Relaxed structures: UCo

In UCo, one Co atom in 16 was replaced by Ni, Zn or Pt. All runs used one cell of 32 atoms, in which the atoms and the lattice relaxed.

UCo (I213), relaxed in r2SCAN (our DFT code):
{"group": "I2_13", "cell": {"a": 6.26}, "sites": [["Co", "8a", 0.0465, 0.4535, 0.5465], ["U", "8a", 0.2153, 0.2153, 0.2153]]}

UCo (I213), relaxed in LDA (our DFT code):
{"group": "I2_13", "cell": {"a": 6.177}, "sites": [["Co", "8a", 0.0483, 0.4517, 0.5483], ["U", "8a", 0.215, 0.215, 0.215]]}

UCo (I213), relaxed in BEEF-vdW (VASP):
{"group": "I2_13", "cell": {"a": 6.332}, "sites": [["Co", "8a", 0.0451, 0.4549, 0.5451], ["U", "8a", 0.2167, 0.2167, 0.2167]]}

UCo (I213), relaxed in r2SCAN+rVV10 (our DFT code):
{"group": "I2_13", "cell": {"a": 6.237}, "sites": [["Co", "8a", 0.0464, 0.4536, 0.5464], ["U", "8a", 0.2152, 0.2152, 0.2152]]}

UCo (I213), relaxed in HSE06 (our DFT code):
{"group": "I2_13", "cell": {"a": 6.214}, "sites": [["Co", "8a", 0.0444, 0.4556, 0.5444], ["U", "8a", 0.2156, 0.2156, 0.2156]]}

Ni substituting for Co in UCo (I213), 1 in 16, relaxed in r2SCAN (our DFT code):
{"group": "R3", "cell": {"a": 8.851, "c": 21.732}, "sites": [["Co", "3a", 0, 0, 0.2261], ["Co", "3a", 0, 0, 0.4769], ["Co", "3a", 0, 0, 0.977], ["Co", "9b", 0.1347, 0.7714, 0.8407], ["Co", "9b", 0.1357, 0.7699, 0.3411], ["Co", "9b", 0.1357, 0.7708, 0.0912], ["Co", "9b", 0.1358, 0.7711, 0.5912], ["Ni", "3a", 0, 0, 0.7256], ["U", "3a", 0, 0, 0.1073], ["U", "3a", 0, 0, 0.3579], ["U", "3a", 0, 0, 0.6048], ["U", "3a", 0, 0, 0.8587], ["U", "9b", 0.142, 0.3541, 0.2143], ["U", "9b", 0.1429, 0.3554, 0.4649], ["U", "9b", 0.1433, 0.3577, 0.7141], ["U", "9b", 0.1441, 0.3567, 0.9644]]}

Ni substituting for Co in UCo (I213), 1 in 16, relaxed in PBEsol (our DFT code):
{"group": "R3", "cell": {"a": 8.789, "c": 21.639}, "sites": [["Co", "3a", 0, 0, 0.226], ["Co", "3a", 0, 0, 0.4765], ["Co", "3a", 0, 0, 0.9769], ["Co", "9b", 0.134, 0.77, 0.841], ["Co", "9b", 0.1351, 0.7693, 0.0912], ["Co", "9b", 0.1356, 0.7687, 0.3412], ["Co", "9b", 0.1357, 0.7701, 0.5913], ["Ni", "3a", 0, 0, 0.7257], ["U", "3a", 0, 0, 0.1074], ["U", "3a", 0, 0, 0.358], ["U", "3a", 0, 0, 0.6047], ["U", "3a", 0, 0, 0.8587], ["U", "9b", 0.1421, 0.3547, 0.2142], ["U", "9b", 0.1428, 0.3562, 0.4647], ["U", "9b", 0.1433, 0.3581, 0.7141], ["U", "9b", 0.1444, 0.3574, 0.9643]]}

Ni substituting for Co in UCo (I213), 1 in 16, relaxed in LDA (our DFT code):
{"group": "R3", "cell": {"a": 8.734, "c": 21.461}, "sites": [["Co", "3a", 0, 0, 0.2254], ["Co", "3a", 0, 0, 0.476], ["Co", "3a", 0, 0, 0.9765], ["Co", "9b", 0.1333, 0.7684, 0.8411], ["Co", "9b", 0.1345, 0.7682, 0.0914], ["Co", "9b", 0.135, 0.7674, 0.3413], ["Co", "9b", 0.1352, 0.769, 0.5916], ["Ni", "3a", 0, 0, 0.725], ["U", "3a", 0, 0, 0.1068], ["U", "3a", 0, 0, 0.3579], ["U", "3a", 0, 0, 0.6041], ["U", "3a", 0, 0, 0.8585], ["U", "9b", 0.141, 0.3535, 0.2144], ["U", "9b", 0.1425, 0.357, 0.7142], ["U", "9b", 0.143, 0.3559, 0.4648], ["U", "9b", 0.1443, 0.3567, 0.9644]]}

Ni substituting for Co in UCo (I213), 1 in 16, relaxed in BEEF-vdW (VASP):
{"group": "R3", "cell": {"a": 8.952, "c": 21.984}, "sites": [["Co", "3a", 0, 0, 0.227], ["Co", "3a", 0, 0, 0.4775], ["Co", "3a", 0, 0, 0.9776], ["Co", "9b", 0.1357, 0.7731, 0.8405], ["Co", "9b", 0.1366, 0.7726, 0.0909], ["Co", "9b", 0.1367, 0.7729, 0.5909], ["Co", "9b", 0.1368, 0.7717, 0.3409], ["Ni", "3a", 0, 0, 0.7266], ["U", "3a", 0, 0, 0.1082], ["U", "3a", 0, 0, 0.3586], ["U", "3a", 0, 0, 0.6055], ["U", "3a", 0, 0, 0.8593], ["U", "9b", 0.143, 0.3532, 0.2141], ["U", "9b", 0.1436, 0.3542, 0.4646], ["U", "9b", 0.1446, 0.3572, 0.7138], ["U", "9b", 0.145, 0.3558, 0.9641]]}

Ni substituting for Co in UCo (I213), 1 in 16, relaxed in r2SCAN+rVV10 (our DFT code):
{"group": "R3", "cell": {"a": 8.819, "c": 21.648}, "sites": [["Co", "3a", 0, 0, 0.2262], ["Co", "3a", 0, 0, 0.4769], ["Co", "3a", 0, 0, 0.9771], ["Co", "9b", 0.1348, 0.7715, 0.8407], ["Co", "9b", 0.1357, 0.7709, 0.0912], ["Co", "9b", 0.1359, 0.7713, 0.5912], ["Co", "9b", 0.1359, 0.7701, 0.3411], ["Ni", "3a", 0, 0, 0.7257], ["U", "3a", 0, 0, 0.1073], ["U", "3a", 0, 0, 0.3579], ["U", "3a", 0, 0, 0.6049], ["U", "3a", 0, 0, 0.8587], ["U", "9b", 0.1421, 0.3543, 0.2143], ["U", "9b", 0.1429, 0.3556, 0.4649], ["U", "9b", 0.1432, 0.3577, 0.7141], ["U", "9b", 0.1442, 0.3568, 0.9644]]}

Pt substituting for Co in UCo (I213), 1 in 16, relaxed in r2SCAN (our DFT code):
{"group": "R3", "cell": {"a": 8.89, "c": 21.843}, "sites": [["Co", "3a", 0, 0, 0.2253], ["Co", "3a", 0, 0, 0.4767], ["Co", "3a", 0, 0, 0.9775], ["Co", "9b", 0.1301, 0.7731, 0.3391], ["Co", "9b", 0.1339, 0.7713, 0.8414], ["Co", "9b", 0.1345, 0.769, 0.0918], ["Co", "9b", 0.1389, 0.7737, 0.5911], ["Pt", "3a", 0, 0, 0.7252], ["U", "3a", 0, 0, 0.1097], ["U", "3a", 0, 0, 0.3583], ["U", "3a", 0, 0, 0.5998], ["U", "3a", 0, 0, 0.8603], ["U", "9b", 0.1382, 0.3516, 0.466], ["U", "9b", 0.1416, 0.351, 0.2149], ["U", "9b", 0.1461, 0.3588, 0.9645], ["U", "9b", 0.1477, 0.3669, 0.7136]]}

Pt substituting for Co in UCo (I213), 1 in 16, relaxed in PBEsol (our DFT code):
{"group": "R3", "cell": {"a": 8.836, "c": 21.691}, "sites": [["Co", "3a", 0, 0, 0.225], ["Co", "3a", 0, 0, 0.476], ["Co", "3a", 0, 0, 0.9764], ["Co", "9b", 0.1302, 0.7721, 0.3393], ["Co", "9b", 0.1329, 0.7703, 0.8416], ["Co", "9b", 0.1336, 0.7676, 0.0919], ["Co", "9b", 0.1384, 0.7732, 0.5913], ["Pt", "3a", 0, 0, 0.7252], ["U", "3a", 0, 0, 0.1095], ["U", "3a", 0, 0, 0.3583], ["U", "3a", 0, 0, 0.5995], ["U", "3a", 0, 0, 0.8601], ["U", "9b", 0.1375, 0.3519, 0.4659], ["U", "9b", 0.1414, 0.3509, 0.215], ["U", "9b", 0.1459, 0.3588, 0.9645], ["U", "9b", 0.1472, 0.3673, 0.7138]]}

Pt substituting for Co in UCo (I213), 1 in 16, relaxed in LDA (our DFT code):
{"group": "R3", "cell": {"a": 8.777, "c": 21.537}, "sites": [["Co", "3a", 0, 0, 0.2244], ["Co", "3a", 0, 0, 0.4756], ["Co", "3a", 0, 0, 0.9759], ["Co", "9b", 0.1299, 0.7711, 0.3393], ["Co", "9b", 0.1318, 0.7691, 0.8418], ["Co", "9b", 0.1329, 0.7661, 0.0921], ["Co", "9b", 0.1384, 0.7727, 0.5915], ["Pt", "3a", 0, 0, 0.725], ["U", "3a", 0, 0, 0.1093], ["U", "3a", 0, 0, 0.3584], ["U", "3a", 0, 0, 0.5991], ["U", "3a", 0, 0, 0.8603], ["U", "9b", 0.1371, 0.3519, 0.4659], ["U", "9b", 0.1412, 0.3506, 0.2151], ["U", "9b", 0.1467, 0.3591, 0.9645], ["U", "9b", 0.147, 0.3674, 0.7138]]}

Pt substituting for Co in UCo (I213), 1 in 16, relaxed in BEEF-vdW (VASP):
{"group": "R3", "cell": {"a": 8.992, "c": 22.084}, "sites": [["Co", "3a", 0, 0, 0.2265], ["Co", "3a", 0, 0, 0.4771], ["Co", "3a", 0, 0, 0.9776], ["Co", "9b", 0.132, 0.7747, 0.3391], ["Co", "9b", 0.1351, 0.7733, 0.8411], ["Co", "9b", 0.1352, 0.7707, 0.0915], ["Co", "9b", 0.139, 0.7752, 0.591], ["Pt", "3a", 0, 0, 0.7264], ["U", "3a", 0, 0, 0.1102], ["U", "3a", 0, 0, 0.3588], ["U", "3a", 0, 0, 0.6008], ["U", "3a", 0, 0, 0.8609], ["U", "9b", 0.139, 0.3501, 0.4657], ["U", "9b", 0.1425, 0.3502, 0.2146], ["U", "9b", 0.1467, 0.358, 0.9642], ["U", "9b", 0.1492, 0.3663, 0.7133]]}

Pt substituting for Co in UCo (I213), 1 in 16, relaxed in r2SCAN+rVV10 (our DFT code):
{"group": "R3", "cell": {"a": 8.859, "c": 21.746}, "sites": [["Co", "3a", 0, 0, 0.2254], ["Co", "3a", 0, 0, 0.4766], ["Co", "3a", 0, 0, 0.9775], ["Co", "9b", 0.1304, 0.7733, 0.3392], ["Co", "9b", 0.1339, 0.7715, 0.8414], ["Co", "9b", 0.1344, 0.7691, 0.0918], ["Co", "9b", 0.1389, 0.7738, 0.5911], ["Pt", "3a", 0, 0, 0.7252], ["U", "3a", 0, 0, 0.1097], ["U", "3a", 0, 0, 0.3581], ["U", "3a", 0, 0, 0.5997], ["U", "3a", 0, 0, 0.8602], ["U", "9b", 0.1379, 0.3516, 0.466], ["U", "9b", 0.1416, 0.3509, 0.2149], ["U", "9b", 0.146, 0.3587, 0.9645], ["U", "9b", 0.1475, 0.3668, 0.7137]]}
